Relaxed structures: HgZnSiS4

In HgZnSiS4, one Si atom in 8 was replaced by Ge or In. All runs used one cell of 56 atoms, in which the atoms and the lattice relaxed.

Ge substituting for Si in HgZnSiS4 (I-4), 1 in 8, relaxed in PBE:
{"group": "I-4", "cell": {"a": 11.539, "c": 19.744}, "sites": [["Ge", "2a", 0, 0, 0], ["Hg", "8g", 0.0002, 0.7501, 0.3753], ["Hg", "8g", 0.0006, 0.2513, 0.874], ["S", "8g", 0.1052, 0.3781, 0.0547], ["S", "8g", 0.1054, 0.3783, 0.5549], ["S", "8g", 0.1055, 0.8781, 0.5545], ["S", "8g", 0.1111, 0.8726, 0.0563], ["S", "8g", 0.1272, 0.6453, 0.6963], ["S", "8g", 0.1277, 0.1442, 0.1949], ["S", "8g", 0.1285, 0.1445, 0.6955], ["S", "8g", 0.1287, 0.6428, 0.1964], ["Si", "2b", 0, 0, 0.5], ["Si", "4f", 0, 0.5, 0.5001], ["Si", "8g", 0.2493, 0.2496, 0.2496], ["Zn", "8g", 0.0002, 0.2498, 0.6252], ["Zn", "8g", 0.0011, 0.7485, 0.126]]}
